Monoclinic Al7GaP3As4Sb from first principles

This crystal was modelled from Ga8P3As4Sb (Pm; itself made from Ga2PAs by substitution) by replacing 87.5% of the Ga by Al in an ordered pattern.

The geometry is from HSE06 (our DFT code, 420 eV cutoff) under symmetry constraints. Single-point runs followed with G0W0@r2SCAN (VASP).

Computing times, on virtual CPUs of a shared AMD EPYC server
Method | k-points | One run
HSE06 (our DFT code) | 3×5×2 | 93 s on 2 CPUs
r2SCAN (our DFT code) | 4×6×2 | 1.8 min on 1 CPU
LAK (VASP) | 4×6×2 | not given
G0W0@r2SCAN (VASP) | 2×4×1 | not given
One run is the wall time to compute the 16-atom cell from scratch, at fixed geometry with those k-points, plus any analysis of its bands, orbitals and charges, which differs between methods. Semilocal runs correct the energies, forces and stresses of HSE06 (our DFT code) for a coarse k-mesh, and a single run's time leaves them out.

The G0W0@r2SCAN k-mesh misses a band edge, which was reached by a step of 0.32 eV along the r2SCAN bands. Spin-orbit coupling is left out of the properties listed below, though the crystal holds Sb. The formation energy's elemental references include orthorhombic P. The HSE06 k-mesh is coarse, which can put its gap about 0.05 eV off.

Monoclinic, Pm (No. 6), with a = 6.938 Å, b = 4.002 Å, c = 13.288 Å, β = 100.0°
P 1a (0.687, 0, 0.0611), 1b (0.188, 1/2, 0.0626), 1b (0.686, 1/2, 0.5626)
Al 1a (0.000, 0, 0.0059), 1a (0.253, 0, 0.7627), 1a (0.519, 0, 0.4973), 1b (0.975, 1/2, 0.4926), 1b (0.250, 1/2, 0.2456), 1b (0.504, 1/2, 0.0066), 1b (0.751, 1/2, 0.7473)
Ga 1a (0.747, 0, 0.2413)
As 1a (0.440, 0, 0.3090), 1a (0.934, 0, 0.8168), 1b (0.445, 1/2, 0.8193), 1b (0.933, 1/2, 0.3057)
Sb 1a (0.189, 0, 0.5635)

Property | HSE06 | G0W0@r2SCAN
Band gap (eV) | 1.36 | 1.54
Formation energy (eV/atom) | −0.574 | n/a
Volume per atom (Å³) | 22.71 | n/a

In HSE06 the gap is indirect. PBEsol in our DFT code disagrees on the band gap, giving 0.65 eV. Local-orbital PBEsol+D3 in the program GPAW disagrees on the band gap, giving 0.70 eV.

At 0 K, HSE06 finds no imaginary vibration at the zone centre.